Relaxed structures: BaFCl

In BaFCl at 4 GPa, every Cl atom was replaced by Br or I. Each began in the structure of BaFCl, and the atoms and the lattice relaxed at 4 GPa within its symmetry.

BaFBr (F-43m), at 4 GPa, relaxed in LDA (VASP):
{"group": "F-43m", "cell": {"a": 6.803}, "sites": [["Ba", "4a", 0, 0, 0], ["Br", "4c", 0.25, 0.25, 0.25], ["F", "4d", 0.25, 0.25, 0.75]]}

BaFI (F-43m), at 4 GPa, relaxed in LDA (VASP):
{"group": "F-43m", "cell": {"a": 7.164}, "sites": [["Ba", "4a", 0, 0, 0], ["F", "4d", 0.25, 0.25, 0.75], ["I", "4c", 0.25, 0.25, 0.25]]}
